Relaxed structures: ZrTiTe4

Sheets with different numbers of (100) layers were taken from layered ZrTiTe4, stacked as in the bulk. Indices refer to the conventional cell of the ordered crystal (P2/m). On the hexagonal axes of the simpler crystal in which Ti and Zr aren't told apart, (100) is of the type {0001}. Each sheet stands free in vacuum, and its atoms and in-plane lattice relaxed.

A sheet of ZrTiTe4 (P2/m), 3 layers, relaxed in PBE+D3(BJ) (GPAW):
18
Lattice="6.5661 0 0 0 3.7626 0 0 0 29.5151" pbc="T T F"
Te 2.103 0 6.444
Te 5.536 1.881 6.503
Ti 6.559 0 8.289
Zr 3.285 1.881 8.268
Te 1.036 1.881 10.025
Te 4.439 0 10.088
Te 2.136 0 12.943
Te 5.55 1.881 13.007
Ti 0.017 0 14.758
Zr 3.3 1.881 14.758
Te 1.05 1.881 16.508
Te 4.464 0 16.572
Te 2.161 0 19.427
Te 5.564 1.881 19.49
Ti 0.041 0 21.226
Zr 3.315 1.881 21.247
Te 1.064 1.881 23.013
Te 4.497 0 23.071
